Crystal record: Ca2Ag2SeTeF2 (P4mm)

Ca2Ag2SeTeF2 was derived from Sr2Ag2SeTeF2 (P4mm) by replacing Sr by Ca.

Method
The geometry is from HSE06 (our DFT code, 420 eV cutoff) under symmetry constraints. Values from r2SCAN (our DFT code) and the machine-learned potential PET-MAD-S 1.6 follow a separate relaxation.

Computing times, on virtual CPUs of a shared AMD EPYC server
Method | k-points | One run
HSE06 (our DFT code) | 6×6×3 | 89 s on 2 CPUs
r2SCAN (our DFT code) | 6×6×3 | 54 s on 1 CPU
rSCAN (GPAW) | 6×6×3 | not given
TASK (VASP) | 6×6×3 | not given
PBE0 (our DFT code) | 4×4×2 | 86 s on 1 CPU
PET-MAD-S 1.6 | n/a | under 1 s on 1 CPU
One run is the wall time to compute the 8-atom cell from scratch, at fixed geometry with those k-points, plus any analysis of its bands, orbitals and charges, which differs between methods. Semilocal runs correct the energies, forces and stresses of PBE0 (our DFT code) for a coarse k-mesh, and a single run's time leaves them out.

Spin-orbit coupling is left out of the properties listed below, though the crystal holds Te.

Structure
data_Ca2Ag2SeTeF2
_symmetry_space_group_name_H-M 'P4mm'
_symmetry_Int_Tables_number 99
_cell_length_a 4.097
_cell_length_b 4.097
_cell_length_c 9.43
_cell_angle_alpha 90
_cell_angle_beta 90
_cell_angle_gamma 90
loop_
_atom_site_label
_atom_site_fract_x
_atom_site_fract_y
_atom_site_fract_z
F1 0 0.5 0.4796
Se1 0.5 0.5 0.1996
Ca1 0 0 0.3462
Ca2 0.5 0.5 0.609
Ag1 0 0.5 0.0003
Te1 0 0 0.7836

Properties
Property | Method and value
Band gap (eV) | HSE06 gives 1.67, r2SCAN gives 1.32
Formation energy (eV/atom) | HSE06 gives −2.062, r2SCAN gives −2.134, PET-MAD-S 1.6 gives −2.147
Volume per atom (Å³) | HSE06 gives 19.78, r2SCAN gives 19.57, PET-MAD-S 1.6 gives 19.72
Bulk modulus (GPa) | PET-MAD-S 1.6 gives 60

In HSE06 the gap is indirect. PBE0 typically makes a semiconductor's gap 0.5 eV too wide. The hybrid PBE0 in our DFT code disagrees on the band gap, giving 2.36 eV. All-electron LDA in the program FLEUR disagrees on the band gap, giving 0.69 eV.

Stability
At 0 K, HSE06 finds no imaginary vibration at the zone centre, though PET-MAD-S 1.6 finds a vibration that is very soft or unstable.